Relaxed structures: Ba4AuPSeS

In Ba4AuPSeS, a fraction x of the Se atoms was replaced by Te. Every composition used one cell of 16 atoms with 2 of these sites, and the atoms and the lattice relaxed.

Ba4AuPSeS (Pm), relaxed in HSE06 (VASP):
{"group": "Pm", "cell": {"a": 8.077, "b": 4.661, "c": 15.482, "beta": 100.9}, "sites": [["Au", "1a", 0.5012, 0, 0.5034], ["Au", "1a", 0.9987, 0, 0.9962], ["Ba", "1a", 0.1237, 0, 0.3658], ["Ba", "1a", 0.3777, 0, 0.1274], ["Ba", "1a", 0.615, 0, 0.8705], ["Ba", "1a", 0.8833, 0, 0.6366], ["Ba", "1b", 0.1334, 0.5, 0.8639], ["Ba", "1b", 0.3749, 0.5, 0.6407], ["Ba", "1b", 0.6204, 0.5, 0.3643], ["Ba", "1b", 0.8719, 0.5, 0.1311], ["P", "1b", 0.2486, 0.5, 0.2463], ["P", "1b", 0.7515, 0.5, 0.7539], ["S", "1a", 0.2516, 0, 0.7518], ["S", "1b", 0.4978, 0.5, 0.9985], ["Se", "1a", 0.7486, 0, 0.2483], ["Se", "1b", 0.0018, 0.5, 0.5013]]}

Ba4AuPSeS (Pm), relaxed in PBEsol (GPAW):
{"group": "Pm", "cell": {"a": 8.015, "b": 4.606, "c": 15.231, "beta": 100.91}, "sites": [["Au", "1a", 0.5014, 0, 0.5037], ["Au", "1a", 0.9985, 0, 0.9956], ["Ba", "1a", 0.1245, 0, 0.3671], ["Ba", "1a", 0.3769, 0, 0.126], ["Ba", "1a", 0.6153, 0, 0.8719], ["Ba", "1a", 0.8826, 0, 0.6356], ["Ba", "1b", 0.1337, 0.5, 0.8658], ["Ba", "1b", 0.375, 0.5, 0.6386], ["Ba", "1b", 0.6202, 0.5, 0.3665], ["Ba", "1b", 0.872, 0.5, 0.1287], ["P", "1b", 0.2485, 0.5, 0.2462], ["P", "1b", 0.7516, 0.5, 0.7543], ["S", "1a", 0.2516, 0, 0.7516], ["S", "1b", 0.4981, 0.5, 0.9988], ["Se", "1a", 0.7487, 0, 0.2483], ["Se", "1b", 0.0013, 0.5, 0.5012]]}

Ba4AuPSeS (Pm), relaxed in r2SCAN (VASP):
{"group": "Pm", "cell": {"a": 8.092, "b": 4.664, "c": 15.434, "beta": 100.9}, "sites": [["Au", "1a", 0.5012, 0, 0.5034], ["Au", "1a", 0.9987, 0, 0.9961], ["Ba", "1a", 0.1245, 0, 0.3665], ["Ba", "1a", 0.3769, 0, 0.1267], ["Ba", "1a", 0.6157, 0, 0.8712], ["Ba", "1a", 0.8824, 0, 0.636], ["Ba", "1b", 0.133, 0.5, 0.8651], ["Ba", "1b", 0.3753, 0.5, 0.6394], ["Ba", "1b", 0.6201, 0.5, 0.3656], ["Ba", "1b", 0.8724, 0.5, 0.1297], ["P", "1b", 0.2486, 0.5, 0.2464], ["P", "1b", 0.7515, 0.5, 0.754], ["S", "1a", 0.2516, 0, 0.7517], ["S", "1b", 0.4979, 0.5, 0.9986], ["Se", "1a", 0.7487, 0, 0.2483], ["Se", "1b", 0.0016, 0.5, 0.5013]]}

Ba8Au2P2TeSeS2 (Pm), relaxed in PBEsol (GPAW):
{"group": "Pm", "cell": {"a": 8.034, "b": 4.631, "c": 15.468, "beta": 100.62}, "sites": [["Au", "1a", 0.501, 0, 0.5032], ["Au", "1a", 0.9986, 0, 0.9957], ["Ba", "1a", 0.1271, 0, 0.3576], ["Ba", "1a", 0.3769, 0, 0.1226], ["Ba", "1a", 0.6154, 0, 0.8755], ["Ba", "1a", 0.8797, 0, 0.645], ["Ba", "1b", 0.1368, 0.5, 0.8677], ["Ba", "1b", 0.3859, 0.5, 0.6443], ["Ba", "1b", 0.6095, 0.5, 0.3607], ["Ba", "1b", 0.8691, 0.5, 0.1269], ["P", "1b", 0.2457, 0.5, 0.2393], ["P", "1b", 0.7545, 0.5, 0.7614], ["S", "1a", 0.2546, 0, 0.7546], ["S", "1b", 0.4981, 0.5, 0.9989], ["Se", "1a", 0.7461, 0, 0.2456], ["Te", "1b", 0.001, 0.5, 0.5009]]}

Ba8Au2P2TeSeS2 (Pm), relaxed in r2SCAN (VASP):
{"group": "Pm", "cell": {"a": 8.12, "b": 4.692, "c": 15.674, "beta": 100.65}, "sites": [["Au", "1a", 0.5009, 0, 0.503], ["Au", "1a", 0.9988, 0, 0.9961], ["Ba", "1a", 0.127, 0, 0.357], ["Ba", "1a", 0.3767, 0, 0.1233], ["Ba", "1a", 0.616, 0, 0.8748], ["Ba", "1a", 0.8796, 0, 0.6454], ["Ba", "1b", 0.136, 0.5, 0.867], ["Ba", "1b", 0.3861, 0.5, 0.6452], ["Ba", "1b", 0.6096, 0.5, 0.3597], ["Ba", "1b", 0.8695, 0.5, 0.1278], ["P", "1b", 0.2459, 0.5, 0.2396], ["P", "1b", 0.7542, 0.5, 0.761], ["S", "1a", 0.2546, 0, 0.7551], ["S", "1b", 0.4979, 0.5, 0.9987], ["Se", "1a", 0.746, 0, 0.2452], ["Te", "1b", 0.0012, 0.5, 0.501]]}

Ba4AuPTeS (Pm), relaxed in PBEsol (GPAW):
{"group": "Pm", "cell": {"a": 8.127, "b": 4.674, "c": 15.464, "beta": 100.82}, "sites": [["Au", "1a", 0.503, 0, 0.5092], ["Au", "1a", 0.996, 0, 0.9872], ["Ba", "1a", 0.1378, 0, 0.3612], ["Ba", "1a", 0.3664, 0, 0.1198], ["Ba", "1a", 0.6116, 0, 0.8754], ["Ba", "1a", 0.8814, 0, 0.6463], ["Ba", "1b", 0.1393, 0.5, 0.8656], ["Ba", "1b", 0.3855, 0.5, 0.6459], ["Ba", "1b", 0.6015, 0.5, 0.3682], ["Ba", "1b", 0.8781, 0.5, 0.1188], ["P", "1b", 0.2458, 0.5, 0.24], ["P", "1b", 0.7548, 0.5, 0.7626], ["S", "1a", 0.2549, 0, 0.7541], ["S", "1b", 0.494, 0.5, 0.9969], ["Te", "1a", 0.7472, 0, 0.2462], ["Te", "1b", 0.0026, 0.5, 0.5025]]}

Ba4AuPTeS (Pm), relaxed in r2SCAN (VASP):
{"group": "Pm", "cell": {"a": 8.216, "b": 4.738, "c": 15.686, "beta": 100.8}, "sites": [["Au", "1a", 0.5025, 0, 0.5087], ["Au", "1a", 0.9966, 0, 0.9885], ["Ba", "1a", 0.1376, 0, 0.3605], ["Ba", "1a", 0.3667, 0, 0.1204], ["Ba", "1a", 0.6124, 0, 0.8745], ["Ba", "1a", 0.8813, 0, 0.6466], ["Ba", "1b", 0.1381, 0.5, 0.865], ["Ba", "1b", 0.3856, 0.5, 0.647], ["Ba", "1b", 0.6015, 0.5, 0.3674], ["Ba", "1b", 0.8789, 0.5, 0.1201], ["P", "1b", 0.2462, 0.5, 0.2402], ["P", "1b", 0.7543, 0.5, 0.7617], ["S", "1a", 0.2548, 0, 0.7548], ["S", "1b", 0.4932, 0.5, 0.996], ["Te", "1a", 0.7469, 0, 0.2459], ["Te", "1b", 0.0035, 0.5, 0.5028]]}
